Computed properties of SrLaFe2O6 (P4/mmm)

The starting structure is that of SrFeO3 (Pm-3m), with 1/2 of the Sr replaced by La in one ordered arrangement.

VASP relaxed the cell in PBEsol, with PBE PAW potentials (O, Fe, Sr_sv, La), a 520 eV cutoff, Gaussian smearing of 0.1 eV. A copy was also relaxed with the machine-learned potential MACE-MPA-0.

Computing times, on virtual CPUs of a shared server
Method | k-points | One run
PBEsol (VASP) | 9×9×4 | 3.8 min on 2 CPUs
MACE-MPA-0 | n/a | under 1 s on 1 CPU
One run is the wall time to compute the 10-atom cell from scratch, at fixed geometry with those k-points, plus any analysis of its bands, orbitals and charges, which differs between methods.

A machine-learned potential finds that this structure, once disturbed, distorts and gains at least 12 meV per atom. The density of states is a broadened average over interpolated bands, and can be 20% or more from the value at the Fermi level itself. PBEsol often misses the gap of magnetic compounds like this one. Bulk SrLaFe2O6 was computed with parallel spins. At its relaxed geometry under PBEsol, one antiparallel start ends about 355 meV per magnetic atom higher, and no other order was tried. The k-mesh alone can make changes of about 3% in the density of states, so its trend here is hardly resolved.

The crystal is tetragonal (P4/mmm). Its primitive cell in extended XYZ format, in Å:
10
Lattice="0 3.8025 0 0 0 3.8025 7.6204 0 0" pbc="T T T"
O 5.644 0 1.901
O 0 1.901 1.901
O 5.644 1.901 0
O 1.976 0 1.901
O 3.81 1.901 1.901
O 1.976 1.901 0
Fe 5.743 1.901 1.901
Fe 1.877 1.901 1.901
Sr 0 0 0
La 3.81 0 0

Formation energy (eV/atom): PBEsol gives −2.356
Spin moment per atom (μB): PBEsol gives 0.63
Volume per atom (Å³): PBEsol gives 11.02, MACE-MPA-0 gives 12.21
Bulk modulus (GPa): MACE-MPA-0 gives 157
Density of states at E_F (states/eV per atom): PBEsol gives 0.31

It has no band gap in PBEsol, and the states at the Fermi level are mainly Fe d.

A sample of this composition has been made, with a cell that fits R-3c (Łańcucki et al., 2019).

At 0 K, MACE-MPA-0 finds it unstable, with imaginary vibration in a supercell of 40 atoms (down to 145i cm⁻¹).